Orthorhombic Rb2Tl3AgO2S from first principles

Rb2Tl3AgO2S was derived from Rb5AgO2Te (P4/mmm) by replacing Te by S, then replacing 60% of the Rb by Tl in an ordered pattern.

VASP relaxed the cell in r2SCAN, with PBE PAW potentials (O, S, Rb_sv, Ag, Tl_d), a 520 eV cutoff, Gaussian smearing of 0.1 eV. That geometry also served for the hybrid HSE06 (VASP). A copy was also relaxed with PBEsol (VASP) and the machine-learned potential MACE-MPA-0.

Computing times, on virtual CPUs of a shared Intel Xeon server
Method | k-points | One run
r2SCAN (VASP) | 6×6×4 | not given
r2SCAN (GPAW) | 6×6×4 | 7.3 min on 8 CPUs
PBEsol (VASP) | 6×6×4 | not given
LAK (VASP) | 6×6×4 | not given
MS0 (VASP) | 6×6×4 | not given
HSE06 (VASP) | 6×6×4 | not given
MACE-MPA-0 | n/a | under 1 s on 1 CPU
One run is the wall time to compute the 9-atom cell from scratch, at fixed geometry with those k-points, plus any analysis of its bands, orbitals and charges, which differs between methods. HSE06 (VASP) takes its exact exchange from every second k-point along each axis.

A machine-learned potential finds that this structure, once disturbed, distorts and gains at least 101 meV per atom. Spin-orbit coupling is left out of the properties listed below, though the crystal holds Tl. The formation energy's elemental references include the S8 molecule.

The crystal is orthorhombic (Pmm2). Its primitive cell in POSCAR format:
Rb2Tl3AgO2S
1.0
5.4069 0 0
0 5.1313 0
0 0 9.6095
O Rb Tl Ag S
2 2 3 1 1
Direct
0 0 0.2884
0 0 0.7079
0 0 0.0013
0.5 0 0.7541
0 0.5 0.2422
0 0.5 0.7594
0.5 0 0.2404
0 0 0.4981
0.5 0.5 0.0082

Tl has 2 O at 2.60 to 2.74 and 2 S at 3.40 to 3.61 Å.

Band gap (eV): r2SCAN gives 0.28, HSE06 gives 0.75, PBEsol gives 0.09
Formation energy (eV/atom): r2SCAN gives −0.623, PBEsol gives −0.514, MACE-MPA-0 gives −0.601
Volume per atom (Å³): r2SCAN gives 29.62, PBEsol gives 28.73, MACE-MPA-0 gives 30.58

The hybrid revM06 in the program VASP has no result, as it failed a test of convergence.

At 0 K, PBEsol finds a vibration that is very soft or unstable.